Crystal record: Y3Sc2InN6 (P2/m)

The starting structure is that of ScN (Fm-3m), with 1/2 of the Sc replaced by Y and 1/6 of the Sc replaced by In in one ordered arrangement.

We optimised the atoms and lattice with plane-wave PBEsol in VASP, keeping the symmetry. We then ran the hybrid HSEsol (VASP) and r2SCAN (GPAW) on the result. For comparison we relaxed it with the machine-learned potential PET-OMat-S+D3(BJ).

Computing times, on virtual CPUs of a shared server
Method | k-points | One run
PBEsol (VASP) | 5×8×3 | not given
r2SCAN (GPAW) | 5×8×3 | 16 min on 8 CPUs
HSEsol (VASP) | 3×5×2 | not given
PET-OMat-S+D3(BJ) | n/a | under 1 s on 1 CPU
One run is the wall time to compute the 12-atom cell from scratch, at fixed geometry with those k-points, plus any analysis of its bands, orbitals and charges, which differs between methods.

Monoclinic, P2/m (No. 10), with a = 5.745 Å, b = 3.333 Å, c = 8.151 Å, β = 90.8°
N 1d (1/2, 0, 0), 2m (0.168, 0, 0.676), 1b (0, 1/2, 0), 2n (0.345, 1/2, 0.330)
Sc 2n (0.667, 1/2, 0.167)
Y 2m (0.173, 0, 0.165), 1f (0, 1/2, 1/2)
In 1g (1/2, 0, 1/2)

Y has 6 N at 2.33 to 2.43 Å; Sc has 6 N at 2.30 to 2.36 Å; In has 6 N at 2.33 to 2.41 Å.

Band gap (eV): PBEsol gives 0.48, HSEsol gives 1.49, r2SCAN gives 0.97
Formation energy (eV/atom): PBEsol gives −1.564, PET-OMat-S+D3(BJ) gives −1.613
Volume per atom (Å³): PBEsol gives 13.01, PET-OMat-S+D3(BJ) gives 13.08
Bulk modulus (GPa): PBEsol gives 182, PET-OMat-S+D3(BJ) gives 172
Harmonic-mean electron mass (m_e): PBEsol gives 0.245, r2SCAN gives 0.302
Harmonic-mean hole mass (m_e): PBEsol gives 0.45, r2SCAN gives 0.52

In PBEsol the gap is direct; the valence edge is mainly N p; the conduction edge is mainly Y d and Sc d.

At 0 K, PBEsol finds no imaginary vibration at the zone centre.